Relaxed structures: YHfCu10

One point defect at a time was put into YHfCu10: Cu vacancy (site 1 of 5); Hf-on-Cu antisite (site 3 of 5). The perfect cell has 24 atoms. Its lattice was held, and the atoms relaxed.

YHfCu10 (Pmmm), relaxed in r2SCAN (VASP):
{"group": "Pmmm", "cell": {"a": 4.038, "b": 4.906, "c": 8.488}, "sites": [["Cu", "1d", 0.5, 0, 0.5], ["Cu", "1f", 0.5, 0.5, 0], ["Cu", "2q", 0, 0, 0.3405], ["Cu", "2r", 0, 0.5, 0.1757], ["Cu", "4v", 0.5, 0.2544, 0.2578], ["Hf", "1g", 0, 0.5, 0.5], ["Y", "1a", 0, 0, 0]]}

YHfCu10 (Pmmm), relaxed in PBEsol (VASP):
{"group": "Pmmm", "cell": {"a": 4.027, "b": 4.878, "c": 8.43}, "sites": [["Cu", "1d", 0.5, 0, 0.5], ["Cu", "1f", 0.5, 0.5, 0], ["Cu", "2q", 0, 0, 0.3401], ["Cu", "2r", 0, 0.5, 0.1749], ["Cu", "4v", 0.5, 0.254, 0.2571], ["Hf", "1g", 0, 0.5, 0.5], ["Y", "1a", 0, 0, 0]]}

A neutral Cu vacancy (site 1 of 5) in YHfCu10 (Pmmm), 24-atom cell, relaxed in r2SCAN (VASP):
{"group": "Fmmm", "cell": {"a": 8.077, "b": 9.813, "c": 16.976}, "sites": [["Cu", "4a", 0, 0, 0], ["Cu", "8c", 0, 0.25, 0.25], ["Cu", "16j", 0.25, 0.25, 0.1613], ["Cu", "16m", 0, 0.1266, 0.1217], ["Cu", "16m", 0, 0.1275, 0.3905], ["Cu", "16n", 0.246, 0, 0.4234], ["Hf", "8e", 0.25, 0.25, 0], ["Y", "8d", 0.25, 0, 0.25]]}

A neutral Cu vacancy (site 1 of 5) in YHfCu10 (Pmmm), 24-atom cell, relaxed in PBEsol (VASP):
{"group": "Fmmm", "cell": {"a": 8.054, "b": 9.755, "c": 16.86}, "sites": [["Cu", "4a", 0, 0, 0], ["Cu", "8c", 0, 0.25, 0.25], ["Cu", "16j", 0.25, 0.25, 0.1617], ["Cu", "16m", 0, 0.1263, 0.1221], ["Cu", "16m", 0, 0.1276, 0.391], ["Cu", "16n", 0.2465, 0, 0.4231], ["Hf", "8e", 0.25, 0.25, 0], ["Y", "8d", 0.25, 0, 0.25]]}

A neutral Hf-on-Cu antisite (site 3 of 5) in YHfCu10 (Pmmm), 24-atom cell, relaxed in r2SCAN (VASP):
{"group": "Fmm2", "cell": {"a": 8.077, "b": 9.813, "c": 16.976}, "sites": [["Cu", "4a", 0, 0, 0.1646], ["Cu", "4a", 0, 0, 0.3326], ["Cu", "4a", 0, 0, 0.6719], ["Cu", "8b", 0.25, 0.25, 0.0006], ["Cu", "8c", 0, 0.2387, 0.9133], ["Cu", "8c", 0, 0.2485, 0.5871], ["Cu", "8d", 0.2384, 0, 0.2477], ["Cu", "16e", 0.2379, 0.1288, 0.373], ["Cu", "16e", 0.2473, 0.1271, 0.6277], ["Hf", "4a", 0, 0, 0.829], ["Hf", "8c", 0, 0.2288, 0.2477], ["Y", "4a", 0, 0, 0.0082], ["Y", "4a", 0, 0, 0.4979]]}

A neutral Hf-on-Cu antisite (site 3 of 5) in YHfCu10 (Pmmm), 24-atom cell, relaxed in PBEsol (VASP):
{"group": "Fmm2", "cell": {"a": 8.054, "b": 9.755, "c": 16.86}, "sites": [["Cu", "4a", 0, 0, 0.1642], ["Cu", "4a", 0, 0, 0.3327], ["Cu", "4a", 0, 0, 0.6719], ["Cu", "8b", 0.25, 0.25, 0.0006], ["Cu", "8c", 0, 0.2388, 0.9139], ["Cu", "8c", 0, 0.249, 0.5867], ["Cu", "8d", 0.2382, 0, 0.2479], ["Cu", "16e", 0.2378, 0.1286, 0.3732], ["Cu", "16e", 0.247, 0.127, 0.6275], ["Hf", "4a", 0, 0, 0.8293], ["Hf", "8c", 0, 0.2299, 0.2475], ["Y", "4a", 0, 0, 0.0078], ["Y", "4a", 0, 0, 0.4983]]}
